Relaxed structures: Ti4TaN4

One point defect at a time was put into Ti4TaN4: N vacancy; Ti vacancy; Ta vacancy. The perfect cell has 36 atoms. Its lattice was held, and the atoms relaxed.

A neutral N vacancy in Ti4TaN4 (I4/m), 36-atom cell, relaxed in r2SCAN:
35
Lattice="0 -6.6819 -4.2839 0 -6.6819 4.2839 -6.6819 0 -4.2839" pbc="T T T"
Ti -4.609 -7.353 -6.456
Ti -6.013 -4.649 -6.407
N -6.018 -11.333 -4.284
Ti -5.398 -9.322 -4.284
Ti -2.672 -7.978 -4.284
N -4.674 -7.354 -4.284
Ta -6.661 -6.685 -4.284
N -2.033 -6.01 -4.284
Ti -4.032 -5.401 -4.284
N -6.002 -4.653 -4.284
Ti -5.372 -2.673 -4.284
Ta -3.338 -10.039 -2.184
Ti -2.034 -5.994 -2.175
Ti -6.013 -4.649 -2.161
N -4.01 -12.045 -2.146
N -1.319 -10.7 -2.143
N -5.364 -9.348 -2.141
Ti -0.689 -8.732 -2.132
N -2.662 -7.997 -2.138
Ti -4.609 -7.353 -2.112
N -4.01 -5.363 -2.138
N -1.319 -4.018 -2.141
Ta -3.338 -3.357 -2.1
N -5.364 -2.666 -2.143
N -2.662 -1.315 -2.146
Ti -1.275 -10.7 0
N -0.677 -8.696 0
Ti -2.66 -8.018 0
N -4.651 -7.361 0
Ti -4.112 -5.357 0
Ti -1.277 -3.975 0
N -0.66 -2.033 0
Ta -0.002 -0.008 0
Ti -0.689 -8.732 2.132
Ti -2.034 -5.994 2.175

A neutral N vacancy in Ti4TaN4 (I4/m), 36-atom cell, relaxed in PBEsol:
35
Lattice="0 -6.6482 -4.2508 0 -6.6482 4.2508 -6.6482 0 -4.2508" pbc="T T T"
Ti -4.576 -7.329 -6.403
Ti -5.966 -4.609 -6.359
N -5.984 -11.277 -4.251
Ti -5.384 -9.265 -4.251
Ti -2.647 -7.921 -4.251
N -4.653 -7.317 -4.251
Ta -6.629 -6.651 -4.251
N -2.023 -5.974 -4.251
Ti -4.023 -5.382 -4.251
N -5.973 -4.633 -4.251
Ti -5.354 -2.649 -4.251
Ta -3.32 -9.986 -2.169
Ti -2.036 -5.955 -2.165
N -3.99 -11.986 -2.131
N -1.311 -10.654 -2.131
N -5.337 -9.297 -2.126
Ti -0.698 -8.703 -2.116
N -2.645 -7.954 -2.121
Ti -4.576 -7.329 -2.098
N -3.99 -5.337 -2.119
Ti -5.966 -4.609 -2.143
N -1.311 -4.005 -2.119
Ta -3.32 -3.338 -2.082
N -5.337 -2.648 -2.125
N -2.645 -1.305 -2.13
Ti -1.262 -10.657 0
N -0.677 -8.651 0
Ti -2.642 -7.978 0
N -4.628 -7.325 0
Ti -4.102 -5.343 0
Ti -1.256 -3.959 0
N -0.658 -2.023 0
Ta -0.002 -0.009 0
Ti -0.698 -8.703 2.116
Ti -2.036 -5.955 2.165

A neutral Ti vacancy in Ti4TaN4 (I4/m), 36-atom cell, relaxed in r2SCAN:
35
Lattice="0 -6.6819 -4.2839 0 -6.6819 4.2839 -6.6819 0 -4.2839" pbc="T T T"
Ti -4.624 -7.345 -6.488
Ti -5.968 -4.653 -6.475
N -6.089 -11.312 -4.284
Ti -5.432 -9.368 -4.284
Ti -2.655 -7.96 -4.284
N -4.628 -7.366 -4.284
Ta -6.616 -6.697 -4.284
N -2.007 -6.003 -4.284
Ti -4.028 -5.395 -4.284
N -5.994 -4.677 -4.284
Ti -5.39 -2.699 -4.284
N -1.317 -10.701 -2.159
Ta -3.356 -10.038 -2.168
N -5.369 -9.351 -2.154
Ti -0.68 -8.745 -2.15
N -4.011 -5.348 -2.164
N -4.011 -12.03 -2.12
N -2.668 -7.993 -2.136
Ti -4.624 -7.345 -2.08
Ti -2.106 -5.972 -2.1
Ti -5.968 -4.653 -2.092
N -1.317 -4.019 -2.125
Ta -3.356 -3.356 -2.116
N -5.369 -2.669 -2.13
N -2.668 -1.311 -2.148
Ti -1.38 -10.674 0
N -0.684 -8.697 0
Ti -2.68 -7.899 0
N -4.681 -7.415 0
Ta -6.62 -6.64 0
N -1.94 -6.019 0
Ti -1.252 -4.068 0
N -0.652 -2.014 0
Ti -2.106 -5.972 2.1
Ti -0.68 -8.745 2.15

A neutral Ti vacancy in Ti4TaN4 (I4/m), 36-atom cell, relaxed in PBEsol:
35
Lattice="0 -6.6482 -4.2508 0 -6.6482 4.2508 -6.6482 0 -4.2508" pbc="T T T"
Ti -4.587 -7.325 -6.434
Ti -5.933 -4.612 -6.418
N -6.044 -11.261 -4.251
Ti -5.416 -9.301 -4.251
Ti -2.624 -7.904 -4.251
N -4.606 -7.329 -4.251
Ta -6.592 -6.664 -4.251
N -2.001 -5.964 -4.251
Ti -4.019 -5.38 -4.251
N -5.958 -4.653 -4.251
Ti -5.375 -2.671 -4.251
Ta -3.34 -9.993 -2.163
N -3.996 -11.974 -2.117
N -1.31 -10.649 -2.139
N -5.342 -9.301 -2.135
Ti -0.691 -8.71 -2.133
N -2.653 -7.955 -2.12
Ti -4.587 -7.325 -2.068
Ti -2.099 -5.935 -2.087
N -3.996 -5.326 -2.133
Ti -5.933 -4.612 -2.084
N -1.31 -4.001 -2.112
Ta -3.34 -3.345 -2.088
N -5.342 -2.652 -2.115
N -2.653 -1.307 -2.131
Ti -1.351 -10.635 0
N -0.688 -8.656 0
Ti -2.652 -7.854 0
N -4.655 -7.364 0
Ta -6.595 -6.61 0
N -1.945 -5.983 0
Ti -1.234 -4.058 0
N -0.65 -2.007 0
Ti -0.691 -8.71 2.133
Ti -2.099 -5.935 2.087

A neutral Ta vacancy in Ti4TaN4 (I4/m), 36-atom cell, relaxed in r2SCAN:
{"group": "I4/m", "cell": {"a": 9.45, "c": 8.568}, "sites": [["N", "8h", 0.1027, 0.2054, 0], ["N", "8h", 0.1034, 0.2019, 0.5], ["N", "16i", 0.0999, 0.7037, 0.2482], ["Ta", "2b", 0, 0, 0.5], ["Ta", "4d", 0, 0.5, 0.25], ["Ti", "8h", 0.0965, 0.7096, 0.5], ["Ti", "8h", 0.0992, 0.7121, 0], ["Ti", "16i", 0.1041, 0.2079, 0.2429]]}

A neutral Ta vacancy in Ti4TaN4 (I4/m), 36-atom cell, relaxed in PBEsol:
{"group": "I4/m", "cell": {"a": 9.402, "c": 8.502}, "sites": [["N", "8h", 0.102, 0.2045, 0], ["N", "8h", 0.1031, 0.202, 0.5], ["N", "16i", 0.0999, 0.7037, 0.2483], ["Ta", "2b", 0, 0, 0.5], ["Ta", "4d", 0, 0.5, 0.25], ["Ti", "8h", 0.0972, 0.7108, 0.5], ["Ti", "8h", 0.0999, 0.7127, 0], ["Ti", "16i", 0.1038, 0.209, 0.2429]]}
